Relaxed structures: AsSeCl

Biaxial strain was applied to AsSeCl in the (0001) plane. Positive strain is tensile. The atoms and the rest of the lattice relaxed, so that the only stress is the imposed one.

AsSeCl (P3m1), relaxed in r2SCAN+D4 (VASP):
{"group": "P3m1", "cell": {"a": 3.705, "c": 6.079}, "sites": [["As", "1b", "1/3", "2/3", 0.0032], ["Cl", "1a", 0, 0, 0.7273], ["Se", "1c", "2/3", "1/3", 0.2412]]}

AsSeCl (P3m1), relaxed in vdW-DF-C09 (SIESTA):
{"group": "P3m1", "cell": {"a": 3.714, "c": 5.816}, "sites": [["As", "1b", "1/3", "2/3", 0.0015], ["Cl", "1a", 0, 0, 0.7112], ["Se", "1c", "2/3", "1/3", 0.259]]}

AsSeCl (P3m1), -1.5% biaxial strain in the (0001) plane, relaxed in HSE06+D3 (VASP):
{"group": "P3m1", "cell": {"a": 3.64, "c": 6.224}, "sites": [["As", "1b", "1/3", "2/3", 0.0021], ["Cl", "1a", 0, 0, 0.7336], ["Se", "1c", "2/3", "1/3", 0.236]]}

AsSeCl (P3m1), -1.5% biaxial strain in the (0001) plane, relaxed in rVV10 (our DFT code):
{"group": "P3m1", "cell": {"a": 3.729, "c": 6.035}, "sites": [["As", "1b", "1/3", "2/3", 0.0047], ["Cl", "1a", 0, 0, 0.7155], ["Se", "1c", "2/3", "1/3", 0.2516]]}

AsSeCl (P3m1), -1.5% biaxial strain in the (0001) plane, relaxed in r2SCAN+D3(BJ) (our DFT code):
{"group": "P3m1", "cell": {"a": 3.648, "c": 6.112}, "sites": [["As", "1b", "1/3", "2/3", 0.0037], ["Cl", "1a", 0, 0, 0.7245], ["Se", "1c", "2/3", "1/3", 0.2435]]}

AsSeCl (P3m1), -1.5% biaxial strain in the (0001) plane, relaxed in LDA (VASP):
{"group": "P3m1", "cell": {"a": 3.611, "c": 5.887}, "sites": [["As", "1b", "1/3", "2/3", 0.0019], ["Cl", "1a", 0, 0, 0.7171], ["Se", "1c", "2/3", "1/3", 0.2527]]}

AsSeCl (P3m1), -1.5% biaxial strain in the (0001) plane, relaxed in r2SCAN+D4 (VASP):
{"group": "P3m1", "cell": {"a": 3.649, "c": 6.144}, "sites": [["As", "1b", "1/3", "2/3", 0.0033], ["Cl", "1a", 0, 0, 0.7263], ["Se", "1c", "2/3", "1/3", 0.2421]]}

AsSeCl (P3m1), -1.5% biaxial strain in the (0001) plane, relaxed in vdW-DF-C09 (SIESTA):
{"group": "P3m1", "cell": {"a": 3.658, "c": 5.898}, "sites": [["As", "1b", "1/3", "2/3", 0.0016], ["Cl", "1a", 0, 0, 0.7109], ["Se", "1c", "2/3", "1/3", 0.2592]]}

AsSeCl (P3m1), +1.5% biaxial strain in the (0001) plane, relaxed in HSE06+D3 (VASP):
{"group": "P3m1", "cell": {"a": 3.751, "c": 6.1}, "sites": [["As", "1b", "1/3", "2/3", 0.0019], ["Cl", "1a", 0, 0, 0.7363], ["Se", "1c", "2/3", "1/3", 0.2335]]}

AsSeCl (P3m1), +1.5% biaxial strain in the (0001) plane, relaxed in rVV10 (our DFT code):
{"group": "P3m1", "cell": {"a": 3.842, "c": 5.88}, "sites": [["As", "1b", "1/3", "2/3", 0.0048], ["Cl", "1a", 0, 0, 0.716], ["Se", "1c", "2/3", "1/3", 0.2509]]}

AsSeCl (P3m1), +1.5% biaxial strain in the (0001) plane, relaxed in r2SCAN+D3(BJ) (our DFT code):
{"group": "P3m1", "cell": {"a": 3.759, "c": 5.982}, "sites": [["As", "1b", "1/3", "2/3", 0.0036], ["Cl", "1a", 0, 0, 0.7265], ["Se", "1c", "2/3", "1/3", 0.2416]]}

AsSeCl (P3m1), +1.5% biaxial strain in the (0001) plane, relaxed in LDA (VASP):
{"group": "P3m1", "cell": {"a": 3.721, "c": 5.736}, "sites": [["As", "1b", "1/3", "2/3", 0.0017], ["Cl", "1a", 0, 0, 0.7185], ["Se", "1c", "2/3", "1/3", 0.2514]]}

AsSeCl (P3m1), +1.5% biaxial strain in the (0001) plane, relaxed in r2SCAN+D4 (VASP):
{"group": "P3m1", "cell": {"a": 3.76, "c": 6.015}, "sites": [["As", "1b", "1/3", "2/3", 0.0031], ["Cl", "1a", 0, 0, 0.7284], ["Se", "1c", "2/3", "1/3", 0.2401]]}

AsSeCl (P3m1), +1.5% biaxial strain in the (0001) plane, relaxed in vdW-DF-C09 (SIESTA):
{"group": "P3m1", "cell": {"a": 3.769, "c": 5.733}, "sites": [["As", "1b", "1/3", "2/3", 0.0014], ["Cl", "1a", 0, 0, 0.7114], ["Se", "1c", "2/3", "1/3", 0.2589]]}

AsSeCl (P3m1), +3% biaxial strain in the (0001) plane, relaxed in HSE06+D3 (VASP):
{"group": "P3m1", "cell": {"a": 3.806, "c": 6.03}, "sites": [["As", "1b", "1/3", "2/3", 0.0018], ["Cl", "1a", 0, 0, 0.7373], ["Se", "1c", "2/3", "1/3", 0.2326]]}

AsSeCl (P3m1), +3% biaxial strain in the (0001) plane, relaxed in rVV10 (our DFT code):
{"group": "P3m1", "cell": {"a": 3.899, "c": 5.799}, "sites": [["As", "1b", "1/3", "2/3", 0.0049], ["Cl", "1a", 0, 0, 0.7161], ["Se", "1c", "2/3", "1/3", 0.2507]]}

AsSeCl (P3m1), +3% biaxial strain in the (0001) plane, relaxed in r2SCAN+D3(BJ) (our DFT code):
{"group": "P3m1", "cell": {"a": 3.814, "c": 5.913}, "sites": [["As", "1b", "1/3", "2/3", 0.0036], ["Cl", "1a", 0, 0, 0.7272], ["Se", "1c", "2/3", "1/3", 0.2408]]}

AsSeCl (P3m1), +3% biaxial strain in the (0001) plane, relaxed in LDA (VASP):
{"group": "P3m1", "cell": {"a": 3.776, "c": 5.657}, "sites": [["As", "1b", "1/3", "2/3", 0.0017], ["Cl", "1a", 0, 0, 0.719], ["Se", "1c", "2/3", "1/3", 0.251]]}

AsSeCl (P3m1), +3% biaxial strain in the (0001) plane, relaxed in r2SCAN+D4 (VASP):
{"group": "P3m1", "cell": {"a": 3.816, "c": 5.944}, "sites": [["As", "1b", "1/3", "2/3", 0.0032], ["Cl", "1a", 0, 0, 0.7291], ["Se", "1c", "2/3", "1/3", 0.2394]]}

AsSeCl (P3m1), +3% biaxial strain in the (0001) plane, relaxed in vdW-DF-C09 (SIESTA):
{"group": "P3m1", "cell": {"a": 3.825, "c": 5.647}, "sites": [["As", "1b", "1/3", "2/3", 0.0015], ["Cl", "1a", 0, 0, 0.7114], ["Se", "1c", "2/3", "1/3", 0.2588]]}

AsSeCl (P3m1), +3% biaxial strain in the (0001) plane, other dimensions held, relaxed in HSE06+D3 (VASP):
{"group": "P3m1", "cell": {"a": 3.806, "c": 6.158}, "sites": [["As", "1b", "1/3", "2/3", 0.0014], ["Cl", "1a", 0, 0, 0.7423], ["Se", "1c", "2/3", "1/3", 0.228]]}

AsSeCl (P3m1), +3% biaxial strain in the (0001) plane, other dimensions held, relaxed in rVV10 (our DFT code):
{"group": "P3m1", "cell": {"a": 3.899, "c": 5.958}, "sites": [["As", "1b", "1/3", "2/3", 0.0042], ["Cl", "1a", 0, 0, 0.7226], ["Se", "1c", "2/3", "1/3", 0.2449]]}

AsSeCl (P3m1), +3% biaxial strain in the (0001) plane, other dimensions held, relaxed in r2SCAN+D3(BJ) (our DFT code):
{"group": "P3m1", "cell": {"a": 3.814, "c": 6.049}, "sites": [["As", "1b", "1/3", "2/3", 0.0032], ["Cl", "1a", 0, 0, 0.7327], ["Se", "1c", "2/3", "1/3", 0.2359]]}

AsSeCl (P3m1), +3% biaxial strain in the (0001) plane, other dimensions held, relaxed in LDA (VASP):
{"group": "P3m1", "cell": {"a": 3.776, "c": 5.812}, "sites": [["As", "1b", "1/3", "2/3", 0.0011], ["Cl", "1a", 0, 0, 0.7258], ["Se", "1c", "2/3", "1/3", 0.2448]]}

AsSeCl (P3m1), +3% biaxial strain in the (0001) plane, other dimensions held, relaxed in r2SCAN+D4 (VASP):
{"group": "P3m1", "cell": {"a": 3.816, "c": 6.079}, "sites": [["As", "1b", "1/3", "2/3", 0.0028], ["Cl", "1a", 0, 0, 0.7344], ["Se", "1c", "2/3", "1/3", 0.2345]]}

AsSeCl (P3m1), +3% biaxial strain in the (0001) plane, other dimensions held, relaxed in vdW-DF-C09 (SIESTA):
{"group": "P3m1", "cell": {"a": 3.825, "c": 5.816}, "sites": [["As", "1b", "1/3", "2/3", 0.0009], ["Cl", "1a", 0, 0, 0.7184], ["Se", "1c", "2/3", "1/3", 0.2524]]}
